Crystal record: In2Ga2SSe5 (Cm)

The starting structure is that of In2Se3 (C2/m), with 1/6 of the Se replaced by S and 1/2 of the In replaced by Ga in one ordered arrangement.

Method
rev-vdW-DF2: plane-wave DFT (VASP), gave the structure
HSE06+D3(BJ): hybrid DFT (VASP), at the rev-vdW-DF2 geometry
PET-MAD-S 1.6+D3(BJ): machine-learned potential, relaxed for itself

Computing times, on virtual CPUs of a shared Intel Xeon server
Method | k-points | One run
rev-vdW-DF2 (VASP) | 6×4×6 | 2.1 min on 6 CPUs
r2SCAN+D3(BJ) (VASP) | 6×4×6 | 2.3 min on 6 CPUs
MS1 (VASP) | 6×4×6 | 7.3 min on 2 CPUs
PBE0 (VASP) | 4×2×4 | 13 min on 16 CPUs
HSE06+D3(BJ) (VASP) | 4×2×4 | 11 min on 16 CPUs
PET-MAD-S 1.6+D3(BJ) | n/a | under 1 s on 1 CPU
One run is the wall time to compute the 10-atom cell from scratch, at fixed geometry with those k-points, plus any analysis of its bands, orbitals and charges, which differs between methods.

A machine-learned potential finds that this structure, once disturbed, distorts and gains at least 64 meV per atom. The formation energy's elemental references include the S8 molecule.

Structure
The crystal is monoclinic (Cm). Its primitive cell in extended XYZ format, in Å:
10
Lattice="0 3.7603 0 -2.2775 0 6.4912 10.0107 -1.8802 -0.191" pbc="T T T"
S 7.79 1.88 5.85
Ga 7.35 1.88 1.549
Ga 6.36 0 4.862
Se 5.576 1.88 3.259
Se 3.354 1.88 0.021
Se 8.941 0 2.613
Se 6.707 0 -0.055
Se 2.257 0 3.343
In 1.373 1.88 1.714
In 0.108 0 4.911

Properties
Band gap (eV): rev-vdW-DF2 gives 0.28, HSE06+D3(BJ) gives 1.05
Formation energy (eV/atom): rev-vdW-DF2 gives −0.478, PET-MAD-S 1.6+D3(BJ) gives −0.636
Volume per atom (Å³): rev-vdW-DF2 gives 24.27, PET-MAD-S 1.6+D3(BJ) gives 23.51

The rev-vdW-DF2 gap is so narrow that the bands may be crossed or inverted. PBE0 typically makes a semiconductor's gap 0.5 eV too wide. The hybrid PBE0 in the program VASP disagrees on the band gap, giving 1.71 eV.

Stability
At 0 K, PET-MAD-S 1.6+D3(BJ) finds it unstable, with imaginary vibration at the zone centre (down to 68i cm⁻¹).